Trigonal KNaBeGeBr6 from first principles

KNaBeGeBr6 was modelled from K2BeGeCl6 (R3) by replacing 50% of the K by Na in an ordered pattern, then replacing Cl by Br.

Structure relaxed by r2SCAN in the program VASP. Relaxed separately: the hybrid HSE06 (VASP) and PBEsol (GPAW).

Computing times, on virtual CPUs of a shared Intel Xeon server
Method | k-points | One run
r2SCAN (VASP) | 5×5×5 | not given
r2SCAN (GPAW) | 5×5×5 | 7.2 min on 6 CPUs
PBEsol (GPAW) | 5×5×5 | 6 min on 2 CPUs
HSE06 (VASP) | 3×3×3 | not given
revM06 (VASP) | 3×3×3 | not given
One run is the wall time to compute the 10-atom cell from scratch, at fixed geometry with those k-points, plus any analysis of its bands, orbitals and charges, which differs between methods. Semilocal runs correct the energies, forces and stresses of HSE06 (VASP) for a coarse k-mesh, and a single run's time leaves them out.

The formation energy's elemental references include the Br2 molecule. The HSE06 k-mesh is coarse, which can put its gap about 0.05 eV off.

The crystal is trigonal (R3). Its primitive cell in JSON:
{"lattice_angstrom": [[-3.5913, -2.0734, -7.397], [0.0, 4.1469, -7.397], [3.5913, -2.0734, -7.397]], "species": ["Be", "Br", "Br", "Br", "Br", "Br", "Br", "Na", "K", "Ge"], "fractional": [[0.7542, 0.7542, 0.7542], [0.2852, 0.9572, 0.5667], [0.9572, 0.5667, 0.2852], [0.5667, 0.2852, 0.9572], [0.4457, 0.8057, 0.0197], [0.8057, 0.0197, 0.4457], [0.0197, 0.4457, 0.8057], [0.0012, 0.0012, 0.0012], [0.5014, 0.5014, 0.5014], [0.2141, 0.2141, 0.2141]]}

At 0 K, the machine-learned potential PET-MAD-S 1.6+D3(BJ) finds no imaginary vibration in a supercell of 80 atoms.

Property | r2SCAN | HSE06 | PBEsol
Band gap (eV) | 4.03 | 4.60 | 3.38
Formation energy (eV/atom) | −1.372 | −1.268 | −1.236
Volume per atom (Å³) | 33.05 | 34.66 | 31.92
Harmonic-mean electron mass (m_e) | 1.080 | 0.981 | n/a

In r2SCAN the gap is indirect; the valence edge is mainly Br p; the conduction edge is mainly Ge p and Br p. revM06 typically makes a semiconductor's gap 1.3 eV too wide. The hybrid revM06 in the program VASP disagrees on the band gap, giving 6.13 eV.